Relaxed structures: Ru2Ir2CuAl3

Films of Ru2Ir2CuAl3 with (11-20) faces were cut to different thicknesses. Each has the bulk's composition, and bare surfaces. Indices refer to the conventional cell of the ordered crystal (R-3m). The in-plane lattice was held at the bulk's, and all atoms relaxed.

The (11-20) surface of Ru2Ir2CuAl3 (R-3m), 4.2 Å film, relaxed in r2SCAN:
16
Lattice="7.2806 0 0 -2.4345 6.8737 0 0 0 15.1003" pbc="T T F"
Cu 3.64 0 5.97
Al 1.039 1.613 6.296
Al 3.807 5.261 6.296
Ir 5.938 0.927 6.575
Al -1.217 3.437 6.554
Ir -1.092 5.947 6.575
Ru 3.433 2.505 6.818
Ru 1.413 4.369 6.818
Ru 2.631 0.932 8.282
Ru 2.215 5.941 8.282
Al 0 0 8.546
Ir 0.125 2.51 8.525
Ir 4.721 4.364 8.525
Al 5.024 1.824 8.805
Al -0.178 5.05 8.805
Cu 2.423 3.437 9.13

The (11-20) surface of Ru2Ir2CuAl3 (R-3m), 4.2 Å film, relaxed in PBEsol:
16
Lattice="7.2639 -0.0001 0 -2.429 6.8582 0 0 0 15.1003" pbc="T T F"
Cu 3.632 0 6.008
Al 1.053 1.611 6.268
Al 3.782 5.247 6.268
Al -1.215 3.429 6.502
Ir 5.926 0.919 6.603
Ir -1.091 5.939 6.603
Ru 3.442 2.543 6.844
Ru 1.393 4.315 6.844
Ru 2.607 0.886 8.256
Ru 2.228 5.972 8.256
Ir 0.124 2.51 8.497
Ir 4.711 4.348 8.497
Al 0 0 8.598
Al 4.997 1.818 8.832
Al -0.162 5.04 8.832
Cu 2.417 3.429 9.092

The (11-20) surface of Ru2Ir2CuAl3 (R-3m), 6.3 Å film, relaxed in r2SCAN:
24
Lattice="7.2806 0 0 -2.4345 6.8737 0 0 0 17.2006" pbc="T T F"
Cu 3.64 0 6.414
Al 1.23 1.685 6.493
Al -1.217 3.437 6.496
Al 3.616 5.188 6.493
Ir 6.051 0.888 6.585
Ru 3.653 2.564 6.56
Ru 1.193 4.309 6.56
Ir -1.205 5.986 6.585
Al 0 0 8.6
Ru 2.461 0.892 8.6
Al 4.845 1.713 8.6
Ir 0.012 2.599 8.6
Cu 2.423 3.437 8.6
Ir 4.834 4.275 8.6
Al 0.001 5.161 8.6
Ru 2.385 5.982 8.6
Ir 6.051 0.888 10.615
Ru 3.653 2.564 10.64
Ru 1.193 4.309 10.64
Ir -1.205 5.986 10.615
Al 1.23 1.685 10.708
Al -1.217 3.437 10.704
Al 3.616 5.188 10.708
Cu 3.64 0 10.787

The (11-20) surface of Ru2Ir2CuAl3 (R-3m), 6.3 Å film, relaxed in PBEsol:
24
Lattice="7.2639 -0.0001 0 -2.429 6.8582 0 0 0 17.2006" pbc="T T F"
Cu 3.632 0 6.416
Al 1.225 1.686 6.47
Al -1.215 3.429 6.479
Al 3.61 5.172 6.47
Ir 6.031 0.881 6.594
Ru 3.64 2.551 6.579
Ru 1.195 4.307 6.579
Ir -1.196 5.977 6.594
Al 0 0 8.6
Ru 2.462 0.893 8.6
Al 4.84 1.709 8.6
Ir 0.019 2.592 8.6
Cu 2.417 3.429 8.6
Ir 4.816 4.267 8.6
Al -0.005 5.149 8.6
Ru 2.373 5.965 8.6
Ir 6.031 0.881 10.606
Ru 3.64 2.551 10.622
Ru 1.195 4.307 10.622
Ir -1.196 5.977 10.606
Al 1.225 1.686 10.731
Al -1.215 3.429 10.722
Al 3.61 5.172 10.731
Cu 3.632 0 10.784

The (11-20) surface of Ru2Ir2CuAl3 (R-3m), 8.4 Å film, relaxed in r2SCAN:
32
Lattice="7.2806 0 0 -2.4345 6.8737 0 0 0 19.3009" pbc="T T F"
Cu 3.64 0 6.436
Al 1.229 1.682 6.487
Al -1.217 3.437 6.49
Al 3.617 5.191 6.487
Ir 6.053 0.903 6.567
Ru 3.671 2.576 6.559
Ru 1.175 4.298 6.559
Ir -1.207 5.97 6.567
Al 0 0 8.58
Ru 2.453 0.87 8.611
Al 4.834 1.71 8.619
Ir 0.001 2.594 8.632
Cu 2.423 3.437 8.569
Ir 4.845 4.28 8.632
Al 0.012 5.164 8.619
Ru 2.393 6.004 8.611
Cu 3.64 0 10.732
Ir 6.062 0.843 10.669
Al 1.229 1.727 10.682
Ru 3.611 2.567 10.69
Al -1.217 3.437 10.721
Ru 1.236 4.306 10.69
Al 3.617 5.147 10.682
Ir -1.216 6.031 10.669
Ru 2.392 0.861 12.742
Ir 0.01 2.534 12.733
Ir 4.836 4.34 12.733
Ru 2.454 6.013 12.742
Al 0 0 12.811
Al 4.835 1.755 12.814
Al 0.011 5.119 12.814
Cu 2.423 3.437 12.865

The (11-20) surface of Ru2Ir2CuAl3 (R-3m), 8.4 Å film, relaxed in PBEsol:
32
Lattice="7.2639 -0.0001 0 -2.429 6.8582 0 0 0 19.3009" pbc="T T F"
Cu 3.632 0 6.43
Al 1.225 1.679 6.464
Al -1.215 3.429 6.46
Al 3.61 5.18 6.464
Ir 6.03 0.898 6.586
Ru 3.656 2.564 6.584
Ru 1.179 4.294 6.584
Ir -1.195 5.96 6.586
Al 0 0 8.589
Ru 2.455 0.872 8.605
Al 4.826 1.704 8.636
Ir 0.004 2.591 8.624
Cu 2.417 3.429 8.586
Ir 4.831 4.267 8.624
Al 0.009 5.154 8.636
Ru 2.38 5.987 8.605
Cu 3.632 0 10.715
Ir 6.046 0.838 10.677
Al 1.223 1.725 10.665
Ru 3.595 2.557 10.696
Al -1.215 3.429 10.712
Ru 1.24 4.301 10.696
Al 3.612 5.133 10.665
Ir -1.211 6.02 10.677
Ru 2.393 0.865 12.717
Ir 0.019 2.531 12.715
Ir 4.815 4.327 12.715
Ru 2.441 5.994 12.717
Al 0 0 12.841
Al 4.824 1.75 12.837
Al 0.01 5.108 12.837
Cu 2.417 3.429 12.871

The (11-20) surface of Ru2Ir2CuAl3 (R-3m), 10.5 Å film, relaxed in r2SCAN:
40
Lattice="7.2806 0 0 -2.4345 6.8737 0 0 0 21.4012" pbc="T T F"
Cu 3.64 0 6.448
Al 1.219 1.686 6.478
Al -1.217 3.437 6.486
Al 3.627 5.188 6.478
Ir 6.048 0.902 6.566
Ru 3.662 2.575 6.551
Ru 1.185 4.298 6.551
Ir -1.202 5.972 6.566
Al 0 0 8.582
Ru 2.437 0.874 8.613
Al 4.832 1.707 8.617
Ir -0.001 2.588 8.618
Cu 2.423 3.437 8.572
Ir 4.847 4.286 8.618
Al 0.014 5.167 8.617
Ru 2.409 6 8.613
Cu 3.64 0 10.701
Ir 6.08 0.85 10.701
Al 1.233 1.73 10.701
Ru 3.612 2.573 10.701
Al -1.217 3.437 10.701
Ru 1.234 4.301 10.701
Al 3.613 5.144 10.701
Ir -1.234 6.023 10.701
Al 0 0 12.819
Ru 2.437 0.874 12.788
Al 4.832 1.707 12.784
Ir -0.001 2.588 12.783
Cu 2.423 3.437 12.829
Ir 4.847 4.286 12.783
Al 0.014 5.167 12.784
Ru 2.409 6 12.788
Ir 6.048 0.902 14.836
Ir -1.202 5.972 14.836
Al 1.219 1.686 14.923
Ru 3.662 2.575 14.85
Al -1.217 3.437 14.915
Ru 1.185 4.298 14.85
Al 3.627 5.188 14.923
Cu 3.64 0 14.953

The (11-20) surface of Ru2Ir2CuAl3 (R-3m), 10.5 Å film, relaxed in PBEsol:
40
Lattice="7.2639 -0.0001 0 -2.429 6.8582 0 0 0 21.4012" pbc="T T F"
Cu 3.632 0 6.453
Al 1.218 1.681 6.462
Al -1.215 3.429 6.466
Al 3.616 5.177 6.462
Ir 6.026 0.899 6.581
Ru 3.648 2.565 6.576
Ru 1.187 4.294 6.576
Ir -1.191 5.959 6.581
Al 0 0 8.585
Ru 2.437 0.876 8.617
Al 4.822 1.701 8.629
Ir 0.003 2.584 8.618
Cu 2.417 3.429 8.584
Ir 4.832 4.274 8.618
Al 0.013 5.157 8.629
Ru 2.398 5.982 8.617
Cu 3.632 0 10.701
Ir 6.065 0.845 10.701
Al 1.23 1.729 10.701
Ru 3.6 2.565 10.701
Al -1.215 3.429 10.701
Ru 1.235 4.293 10.701
Al 3.605 5.129 10.701
Ir -1.23 6.014 10.701
Al 0 0 12.816
Ru 2.437 0.876 12.784
Al 4.822 1.701 12.772
Ir 0.003 2.584 12.783
Cu 2.417 3.429 12.818
Ir 4.832 4.274 12.783
Al 0.013 5.157 12.772
Ru 2.398 5.982 12.784
Ir 6.026 0.899 14.82
Ru 3.648 2.565 14.825
Ru 1.187 4.294 14.825
Ir -1.191 5.959 14.82
Cu 3.632 0 14.948
Al 1.218 1.681 14.939
Al -1.215 3.429 14.935
Al 3.616 5.177 14.939
